Nb2Ti3W3N8 (P3m1)

This crystal was modelled from Nb2V3W3N8 (P3m1; itself made from WN by substitution) by replacing V by Ti.

We optimised the atoms and lattice with plane-wave r2SCAN in VASP, keeping the symmetry. For comparison we relaxed it with the machine-learned potential MACE-MPA-0.

Computing times, on virtual CPUs of a shared Intel Xeon server
Method | k-points | One run
r2SCAN (VASP) | 13×13×2 | 4.1 min on 6 CPUs
MACE-MPA-0 | n/a | under 1 s on 1 CPU
One run is the wall time to compute the 16-atom cell from scratch, at fixed geometry with those k-points, plus any analysis of its bands, orbitals and charges, which differs between methods.

The density of states is a broadened average over interpolated bands, and can be 20% or more from the value at the Fermi level itself.

data_Nb2Ti3W3N8
_symmetry_space_group_name_H-M 'P3m1'
_symmetry_Int_Tables_number 156
_cell_length_a 2.893
_cell_length_b 2.893
_cell_length_c 22.5
_cell_angle_alpha 90
_cell_angle_beta 90
_cell_angle_gamma 120
loop_
_atom_site_label
_atom_site_fract_x
_atom_site_fract_y
_atom_site_fract_z
N1 0 0 0.0036
N2 0 0 0.1252
N3 0 0 0.2502
N4 0 0 0.3726
N5 0 0 0.502
N6 0 0 0.6229
N7 0 0 0.7505
N8 0 0 0.873
Ti1 0.3333 0.6667 0.1916
Ti2 0.3333 0.6667 0.3096
Ti3 0.3333 0.6667 0.6868
Nb1 0.3333 0.6667 0.4342
Nb2 0.3333 0.6667 0.9383
W1 0.3333 0.6667 0.0662
W2 0.3333 0.6667 0.5628
W3 0.3333 0.6667 0.8106

At 0 K, MACE-MPA-0 finds no imaginary vibration in a supercell of 64 atoms.

Property | r2SCAN | MACE-MPA-0
Formation energy (eV/atom) | −1.143 | −0.956
Volume per atom (Å³) | 10.19 | 10.07
Bulk modulus (GPa) | n/a | 348
Density of states within 0.4 eV of E_F (states/eV per atom) | 0.33 | n/a

It has no band gap in r2SCAN, and the states at the Fermi level are mainly Ti d and W d. TPSS in the program VASP has no result, as it failed a test of convergence.